Relaxed structures: KAlSiO4

The amount of Ba in KAlSiO4 was varied, by putting it in place of one K atom in cells of 42 and 28 atoms. In each cell the atoms and the lattice relaxed.

Ba substituting for K in KAlSiO4 (P31c), 16.7% Ba, relaxed in r2SCAN (VASP):
{"group": "R3", "cell": {"a": 8.961, "c": 26.267}, "sites": [["Al", "9b", 0.0002, 0.3335, 0.6468], ["Al", "9b", 0.0032, 0.6692, 0.1476], ["Ba", "3a", 0, 0, 0.7497], ["K", "3a", 0, 0, 0.0827], ["K", "3a", 0, 0, 0.2486], ["K", "3a", 0, 0, 0.4157], ["K", "3a", 0, 0, 0.581], ["K", "3a", 0, 0, 0.9179], ["O", "9b", 0.001, 0.3361, 0.2474], ["O", "9b", 0.0015, 0.6755, 0.7477], ["O", "9b", 0.1957, 0.4116, 0.1658], ["O", "9b", 0.1971, 0.7875, 0.6666], ["O", "9b", 0.1983, 0.7876, 0.0006], ["O", "9b", 0.1983, 0.4094, 0.8337], ["O", "9b", 0.1991, 0.4138, 0.4985], ["O", "9b", 0.2001, 0.7871, 0.3346], ["Si", "9b", 0.0002, 0.666, 0.6858], ["Si", "9b", 0.0004, 0.3322, 0.8524]]}

Ba substituting for K in KAlSiO4 (P31c), 16.7% Ba, relaxed in PBEsol (VASP):
{"group": "R3", "cell": {"a": 8.963, "c": 26.329}, "sites": [["Al", "9b", 0.0001, 0.3331, 0.9803], ["Al", "9b", 0.0026, 0.6687, 0.1477], ["Ba", "3a", 0, 0, 0.7496], ["K", "3a", 0, 0, 0.0826], ["K", "3a", 0, 0, 0.2484], ["K", "3a", 0, 0, 0.4155], ["K", "3a", 0, 0, 0.5808], ["K", "3a", 0, 0, 0.9176], ["O", "9b", 0.0012, 0.3313, 0.5808], ["O", "9b", 0.003, 0.6788, 0.7479], ["O", "9b", 0.197, 0.4144, 0.1654], ["O", "9b", 0.1987, 0.7857, 0.6663], ["O", "9b", 0.1996, 0.7862, 0.001], ["O", "9b", 0.2001, 0.4171, 0.4983], ["O", "9b", 0.2004, 0.413, 0.834], ["O", "9b", 0.2019, 0.7857, 0.3347], ["Si", "9b", 0.0005, 0.6667, 0.6858], ["Si", "9b", 0.0006, 0.3326, 0.8523]]}

Ba substituting for K in KAlSiO4 (P31c), 25% Ba, spin-polarized, relaxed in r2SCAN (VASP):
28
Lattice="5.1665 0 0 -2.5833 4.4743 0 0 0 17.4103" pbc="T T T"
O 3.173 0.067 0.002
O 1.055 1.694 0.002
O 3.523 2.714 0.002
Al 0 2.983 0.519
K 0 0 2.115
O 0 2.983 2.258
Si 0 2.983 3.875
O 0.93 1.724 4.352
O -1.555 2.807 4.352
O 0.625 4.418 4.352
Al 2.583 1.491 4.871
Ba 0 0 6.601
O 2.583 1.491 6.629
Si 2.583 1.491 8.276
O 3.275 0.112 8.781
O 1.043 1.582 8.781
O 3.432 2.781 8.781
Al 0 2.983 9.128
K 0 0 10.947
O 0 2.983 10.886
Si 0 2.983 12.499
O 0.939 1.763 13.028
O -1.526 2.779 13.028
O 0.586 4.406 13.028
Al 2.583 1.491 13.542
K 0 0 15.202
O 2.583 1.491 15.28
Si 2.583 1.491 16.895

Ba substituting for K in KAlSiO4 (P31c), 25% Ba, spin-polarized, relaxed in PBEsol (VASP):
28
Lattice="5.1716 0 0 -2.5858 4.4788 0 0 0 17.5007" pbc="T T T"
O 3.197 0.066 0.008
O 1.045 1.677 0.008
O 3.516 2.736 0.008
Al 0 2.986 0.524
K 0 0 2.105
O 0 2.986 2.275
Si 0 2.986 3.898
O 0.902 1.699 4.397
O -1.566 2.848 4.397
O 0.663 4.411 4.397
Al 2.586 1.493 4.864
Ba 0 0 6.599
O 2.586 1.493 6.636
Si 2.586 1.493 8.287
O 3.279 0.091 8.773
O 1.025 1.594 8.773
O 3.453 2.794 8.773
Al 0 2.986 9.212
K 0 0 11.042
O 0 2.986 10.959
Si 0 2.986 12.588
O 0.932 1.746 13.104
O -1.54 2.799 13.104
O 0.608 4.413 13.104
Al 2.586 1.493 13.626
K 0 0 15.32
O 2.586 1.493 15.369
Si 2.586 1.493 16.994
